Relaxed structures: FeNiTe

Sheets with different numbers of (0001) layers were taken from layered FeNiTe, stacked as in the bulk. Indices refer to the conventional cell of the ordered crystal (P-3m1). Each sheet stands free in vacuum, and its atoms and in-plane lattice relaxed.

FeNiTe (P-3m1), spin-polarized, relaxed in rVV10 (VASP) (doubtful: differences from other cells or methods may come from unequal k-meshes, smearings or other settings):
{"group": "P-3m1", "cell": {"a": 4.059, "c": 7.746}, "sites": [["Fe", "2d", "1/3", "2/3", 0.05], ["Ni", "2c", 0, 0, 0.1615], ["Te", "2d", "1/3", "2/3", 0.7013]]}

FeNiTe (P-3m1), spin-polarized, relaxed in LDA (our DFT code):
{"group": "P-3m1", "cell": {"a": 3.916, "c": 7.44}, "sites": [["Fe", "2d", "1/3", "2/3", 0.046], ["Ni", "2c", 0, 0, 0.1617], ["Te", "2d", "1/3", "2/3", 0.7001]]}

FeNiTe (P-3m1), spin-polarized, relaxed in r2SCAN+rVV10 (our DFT code) (doubtful: differences from other cells or methods may come from unequal k-meshes, smearings or other settings):
{"group": "P-3m1", "cell": {"a": 4.007, "c": 7.671}, "sites": [["Fe", "2d", "1/3", "2/3", 0.0568], ["Ni", "2c", 0, 0, 0.1608], ["Te", "2d", "1/3", "2/3", 0.7019]]}

A sheet of FeNiTe (P-3m1), 1 layer, spin-polarized, relaxed in rVV10 (VASP):
6
Lattice="4.0515 0 0 -2.0258 3.5087 0 0 0 17.6227" pbc="T T F"
Te 2.026 1.17 6.499
Ni 0 0 7.557
Fe 0 2.339 8.435
Fe 2.026 1.17 9.188
Ni 0 0 10.066
Te 0 2.339 11.123

A sheet of FeNiTe (P-3m1), 1 layer, spin-polarized, relaxed in LDA (our DFT code):
6
Lattice="3.9172 0 0 -1.9586 3.3924 0 0 0 17.6227" pbc="T T F"
Te 1.959 1.131 6.592
Ni 0 0 7.608
Fe 0 2.262 8.463
Fe 1.959 1.131 9.16
Ni 0 0 10.014
Te 0 2.262 11.031

A sheet of FeNiTe (P-3m1), 1 layer, spin-polarized, relaxed in r2SCAN+rVV10 (our DFT code) (doubtful):
6
Lattice="4.0143 0 0 -2.0072 3.4765 0 0 0 17.6227" pbc="T T F"
Te 2.007 1.159 6.536
Ni 0 0 7.583
Fe 0 2.318 8.372
Fe 2.007 1.159 9.251
Ni 0 0 10.04
Te 0 2.318 11.087

A sheet of FeNiTe (P-3m1), 2 layers, spin-polarized, relaxed in rVV10 (VASP):
12
Lattice="4.0531 0 0 -2.0266 3.5101 0 0 0 25.3554" pbc="T T F"
Te 2.027 1.17 6.478
Ni 0 0 7.534
Fe 0 2.34 8.41
Fe 2.027 1.17 9.163
Ni 0 0 10.042
Te 0 2.34 11.103
Te 2.027 1.17 14.253
Ni 0 0 15.314
Fe 0 2.34 16.192
Fe 2.027 1.17 16.945
Ni 0 0 17.821
Te 0 2.34 18.878

A sheet of FeNiTe (P-3m1), 2 layers, spin-polarized, relaxed in LDA (our DFT code):
12
Lattice="3.9168 0 0 -1.9584 3.392 0 0 0 25.3554" pbc="T T F"
Te 1.958 1.131 6.73
Ni 0 0 7.745
Fe 0 2.261 8.601
Fe 1.958 1.131 9.293
Ni 0 0 10.152
Te 0 2.261 11.178
Te 1.958 1.131 14.178
Ni 0 0 15.203
Fe 0 2.261 16.063
Fe 1.958 1.131 16.754
Ni 0 0 17.61
Te 0 2.261 18.625

A sheet of FeNiTe (P-3m1), 2 layers, spin-polarized, relaxed in r2SCAN+rVV10 (our DFT code) (doubtful):
12
Lattice="4.0117 0 0 -2.0059 3.4742 0 0 0 25.3554" pbc="T T F"
Te 2.006 1.158 6.549
Ni 0 0 7.605
Fe 0 2.316 8.39
Fe 2.006 1.158 9.27
Ni 0 0 10.064
Te 0 2.316 11.111
Te 2.006 1.158 14.244
Ni 0 0 15.292
Fe 0 2.316 16.085
Fe 2.006 1.158 16.965
Ni 0 0 17.75
Te 0 2.316 18.807
